Relaxed structures: Al4PAs2Sb

In Al4PAs2Sb, one As atom in 12 was replaced by N or Te. All runs used one cell of 48 atoms, in which the atoms and the lattice relaxed.

Al4PAs2Sb (Amm2), relaxed in r2SCAN (our DFT code):
{"group": "Amm2", "cell": {"a": 4.065, "b": 8.145, "c": 11.511}, "sites": [["Al", "2b", 0.5, 0, 0.5054], ["Al", "2b", 0.5, 0, 0.9888], ["Al", "4d", 0, 0.2351, 0.7525], ["As", "4e", 0.5, 0.2482, 0.3747], ["P", "2a", 0, 0, 0.6253], ["Sb", "2a", 0, 0, 0.126]]}

Al4PAs2Sb (Amm2), relaxed in LDA (CP2K):
{"group": "Amm2", "cell": {"a": 4.027, "b": 8.066, "c": 11.402}, "sites": [["Al", "2b", 0.5, 0, 0.5056], ["Al", "2b", 0.5, 0, 0.9892], ["Al", "4d", 0, 0.2354, 0.7523], ["As", "4e", 0.5, 0.2481, 0.3747], ["P", "2a", 0, 0, 0.6253], ["Sb", "2a", 0, 0, 0.1258]]}

N substituting for As in Al4PAs2Sb (Amm2), 1 in 12, relaxed in r2SCAN (our DFT code):
48
Lattice="8.0426 -4.0244 5.6936 -8.0428 4.0331 5.7001 -8.0448 -8.0617 -0.006" pbc="T T T"
Sb -8.009 -7.992 1.503
P -4.08 -4.108 1.523
Al -0.039 -5.952 2.841
Al -4.039 -2.154 2.885
Al -8.024 -2.15 2.889
Al 0.005 -2.128 2.862
Al -4.373 -5.968 3.128
Al -7.7 -5.949 3.129
As -2.01 -10.053 4.266
As -2.102 -6.107 4.255
As -9.969 -6.008 4.258
N -6.033 -6.034 4.27
As 1.974 -6.02 4.275
As -6.032 -2.148 4.301
As -10.059 -1.986 4.27
As -2.009 -1.993 4.263
As 2.008 -1.87 4.259
As -5.995 1.972 4.253
Al -6.033 -4.395 5.36
Al -6.029 -7.706 5.494
Al -2.006 -4.05 5.545
Al -14.077 -4.052 5.566
Al -10.083 -3.992 5.616
Al 6.054 -4.009 5.59
Al 2.007 -3.936 5.554
Al -6.035 -0.068 5.748
Al -2.007 0.034 5.738
Al -1.979 -8.077 5.805
Al 2.005 -8.042 5.786
Al -10.092 -0.02 5.794
P -7.99 -7.986 7.023
P -4.065 -7.99 7.032
Sb -4.082 -4.063 7.047
Sb -7.975 -4.065 7.056
Sb -0.003 -4.029 7.132
Sb 4.018 -4.029 7.133
P -8.054 -0.003 7.116
P -4.023 0.001 7.111
P 0.057 -8.127 7.219
Sb -12.112 -3.967 7.208
Al -3.984 -9.907 8.51
Al -4.057 -1.908 8.547
Al 0.04 -1.85 8.519
Al -8.047 -6.157 8.563
Al -4.021 -6.152 8.561
Al -4.03 1.9 8.57
As -6.033 -6.019 9.969
As -2.004 -2.021 9.956

N substituting for As in Al4PAs2Sb (Amm2), 1 in 12, relaxed in PBEsol (our DFT code):
48
Lattice="8.0271 -4.016 5.6819 -8.0274 4.0257 5.6892 -8.03 -8.0472 -0.0067" pbc="T T T"
Sb -7.998 -7.97 1.503
P -4.071 -4.109 1.524
Al -0.041 -5.94 2.834
Al -4.031 -2.155 2.88
Al -8.006 -2.15 2.884
Al 0.005 -2.124 2.854
Al -4.371 -5.958 3.128
Al -7.68 -5.936 3.131
As -2.102 -6.106 4.241
As -9.948 -5.995 4.244
As -5.979 1.959 4.241
As -2.011 -10.027 4.257
N -6.022 -6.029 4.263
As 1.968 -6.009 4.27
As -6.019 -2.148 4.3
As -10.039 -1.977 4.261
As -2.004 -1.984 4.255
As 2.003 -1.852 4.251
Al -6.02 -4.392 5.348
Al -6.018 -7.68 5.478
Al -2 -4.046 5.526
Al 2.002 -3.92 5.539
Al -14.054 -4.049 5.552
Al -10.067 -3.981 5.607
Al 6.041 -4.001 5.575
Al -6.024 -0.071 5.739
Al -2.002 0.038 5.728
Al -1.973 -8.063 5.803
Al 2.002 -8.026 5.78
Al -10.076 -0.02 5.788
P -7.97 -7.968 7
P -4.065 -7.973 7.009
Sb -7.956 -4.058 7.041
Sb -4.074 -4.055 7.031
Sb -0.003 -4.023 7.119
Sb 4.009 -4.024 7.121
P -8.038 -0.003 7.099
P -4.014 0.001 7.095
P 0.057 -8.12 7.209
Sb -12.093 -3.956 7.196
Al -3.974 -9.883 8.485
Al -8.034 -6.149 8.546
Al -4.014 -6.144 8.543
Al -4.05 -1.903 8.53
Al 0.043 -1.841 8.496
Al -4.025 1.894 8.552
As -1.997 -2.021 9.934
As -6.023 -6.003 9.95

N substituting for As in Al4PAs2Sb (Amm2), 1 in 12, relaxed in LDA (CP2K):
48
Lattice="7.9669 -3.9854 5.6385 -7.9671 3.9941 5.6448 -7.9693 -7.9839 -0.006" pbc="T T T"
Sb -7.936 -7.912 1.489
P -4.041 -4.072 1.512
Al -0.038 -5.898 2.809
Al 0.006 -2.104 2.83
Al -7.946 -2.126 2.86
Al -4 -2.131 2.856
Al -7.627 -5.893 3.102
Al -4.334 -5.914 3.1
As -1.995 -9.953 4.224
As -2.083 -6.053 4.211
N -5.977 -5.981 4.231
As 1.954 -5.959 4.236
As -9.875 -5.946 4.214
As -9.963 -1.966 4.228
As -1.988 -1.973 4.221
As 1.988 -1.846 4.218
As -5.936 1.95 4.21
As -5.974 -2.132 4.263
Al -5.975 -4.356 5.311
Al -5.972 -7.627 5.44
Al -13.947 -4.016 5.518
Al -1.985 -4.013 5.491
Al 5.995 -3.969 5.539
Al 1.987 -3.894 5.505
Al -9.989 -3.95 5.57
Al 1.987 -7.964 5.732
Al -5.979 -0.07 5.693
Al -9.999 -0.02 5.741
Al -1.989 0.037 5.682
Al -1.957 -8 5.755
P -7.913 -7.907 6.951
P -4.031 -7.911 6.96
Sb -7.898 -4.028 6.984
Sb -4.042 -4.026 6.974
P -7.978 -0.003 7.046
P -3.985 0 7.041
Sb -0.004 -3.99 7.062
Sb 3.979 -3.991 7.063
Sb -12.001 -3.927 7.139
P 0.058 -8.052 7.154
Al -3.946 -9.812 8.421
Al 0.042 -1.833 8.431
Al -7.973 -6.095 8.479
Al -3.983 -6.09 8.476
Al -4.02 -1.893 8.461
Al -3.994 1.883 8.484
As -5.977 -5.961 9.873
As -1.983 -2.002 9.859

Te substituting for As in Al4PAs2Sb (Amm2), 1 in 12, relaxed in r2SCAN (our DFT code):
48
Lattice="8.1668 -4.0912 5.7774 -8.167 4.0761 5.767 -8.1673 -8.168 0.0109" pbc="T T T"
P -4.072 -4.054 1.417
Sb 0 -0.032 1.442
Al -8.356 -5.992 2.793
Al -3.897 -5.986 2.789
Al 0.018 -5.989 2.926
Al -8.187 -2.164 2.917
Al -4.073 -2.163 2.919
Al -0.007 -2.183 2.929
As -2.035 -10.207 4.339
As -10.238 -6.155 4.35
As 2.052 -6.157 4.324
Te -6.126 -6.147 4.334
As -2.011 -6.134 4.342
As 2.045 -2.074 4.323
As -10.215 -2.028 4.327
As -6.13 -1.982 4.303
As -2.043 -2.03 4.328
As -6.135 2.032 4.329
Al -14.294 -4.078 5.638
Al -10.21 -4.083 5.63
Al -2.034 -4.075 5.645
Al 6.12 -4.095 5.643
Al 2.044 -4.121 5.653
Al -2.051 -8.178 5.827
Al 2.043 -8.174 5.829
Al -6.126 -3.9 5.763
Al -10.195 0.005 5.825
Al -6.125 0.021 5.846
Al -2.048 -0.022 5.844
Al -6.128 -8.381 5.99
P -4.066 -8.195 7.25
P -0.013 -8.149 7.195
Sb -12.25 -4.123 7.218
Sb 0.001 -4.093 7.233
Sb 4.086 -4.093 7.234
P -8.165 -0.007 7.215
P -4.084 -0.012 7.217
P -0.02 -0.029 7.241
Sb -8.203 -4.096 7.256
Sb -4.052 -4.096 7.255
Al -4.1 -10.108 8.719
Al -8.161 -6.273 8.707
Al -4.09 -6.271 8.707
Al -4.075 -1.918 8.698
Al -0.01 -1.939 8.71
Al -4.069 1.89 8.694
As -6.125 -6.122 10.104
As -2.044 -2.069 10.101

Te substituting for As in Al4PAs2Sb (Amm2), 1 in 12, relaxed in PBEsol (our DFT code):
48
Lattice="8.1511 -4.0832 5.7667 -8.1511 4.0682 5.7561 -8.1511 -8.1513 0.0106" pbc="T T T"
P -4.067 -4.044 1.412
Sb 0.004 -0.035 1.441
Al -8.338 -5.98 2.788
Al -3.891 -5.974 2.785
Al 0.017 -5.975 2.919
Al -8.172 -2.161 2.911
Al -4.066 -2.16 2.912
Al -0.007 -2.184 2.923
As -2.029 -10.182 4.332
As 2.048 -6.15 4.314
As -10.218 -6.147 4.345
Te -6.114 -6.138 4.327
As -2.005 -6.126 4.337
As 2.042 -2.066 4.311
As -10.197 -2.016 4.319
As -6.119 -1.97 4.291
As -2.04 -2.019 4.319
As -6.123 2.023 4.32
Al -14.265 -4.069 5.624
Al -10.193 -4.072 5.617
Al -2.03 -4.065 5.632
Al 2.041 -4.113 5.64
Al 6.11 -4.087 5.633
Al -2.045 -8.162 5.821
Al 2.039 -8.156 5.822
Al -6.115 -3.89 5.751
Al -10.176 0.007 5.819
Al -6.114 0.021 5.838
Al -2.044 -0.022 5.838
Al -6.115 -8.362 5.98
P -4.054 -8.178 7.234
P -0.011 -8.13 7.179
Sb -12.228 -4.118 7.207
Sb -8.19 -4.089 7.244
Sb -4.042 -4.089 7.243
Sb 0.002 -4.084 7.22
Sb 4.079 -4.084 7.221
P -8.15 -0.008 7.199
P -4.076 -0.013 7.2
P -0.022 -0.028 7.224
Al -4.091 -10.085 8.702
Al -8.143 -6.263 8.69
Al -4.082 -6.261 8.69
Al -4.067 -1.912 8.679
Al -0.009 -1.932 8.692
Al -4.058 1.881 8.679
As -6.113 -6.102 10.085
As -2.04 -2.069 10.082

Te substituting for As in Al4PAs2Sb (Amm2), 1 in 12, relaxed in LDA (CP2K):
48
Lattice="8.0883 -4.0514 5.7222 -8.0885 4.0356 5.7113 -8.0885 -8.0873 0.0113" pbc="T T T"
P -4.035 -4.013 1.404
Sb 0.003 -0.035 1.426
Al -8.272 -5.938 2.765
Al -3.862 -5.932 2.762
Al 0.016 -5.933 2.896
Al -0.007 -2.161 2.899
Al -8.11 -2.14 2.887
Al -4.035 -2.14 2.889
As -2.013 -10.107 4.3
As -10.139 -6.095 4.311
Te -6.067 -6.086 4.293
As -1.991 -6.074 4.303
As 2.031 -6.097 4.282
As 2.026 -2.053 4.279
As -10.119 -2.005 4.286
As -6.072 -1.961 4.26
As -2.023 -2.008 4.286
As -6.076 2.01 4.285
Al 2.025 -4.08 5.603
Al 6.062 -4.056 5.596
Al -14.156 -4.038 5.586
Al -10.113 -4.041 5.58
Al -2.015 -4.033 5.596
Al -6.068 -3.862 5.714
Al -2.029 -8.098 5.774
Al 2.023 -8.092 5.776
Al -10.098 0.007 5.772
Al -6.067 0.02 5.79
Al -2.028 -0.022 5.79
Al -6.068 -8.293 5.931
P -0.011 -8.068 7.126
Sb -12.133 -4.086 7.147
P -8.087 -0.009 7.145
P -4.045 -0.014 7.146
P -4.023 -8.114 7.18
Sb -8.127 -4.057 7.187
Sb -4.011 -4.056 7.186
Sb 0.002 -4.053 7.162
Sb 4.046 -4.054 7.164
P -0.021 -0.028 7.17
Al -4.058 -10.011 8.632
Al -8.081 -6.21 8.622
Al -4.051 -6.207 8.621
Al -4.036 -1.902 8.611
Al -0.009 -1.922 8.622
Al -4.027 1.871 8.609
As -6.066 -6.059 10.008
As -2.025 -2.05 10.003
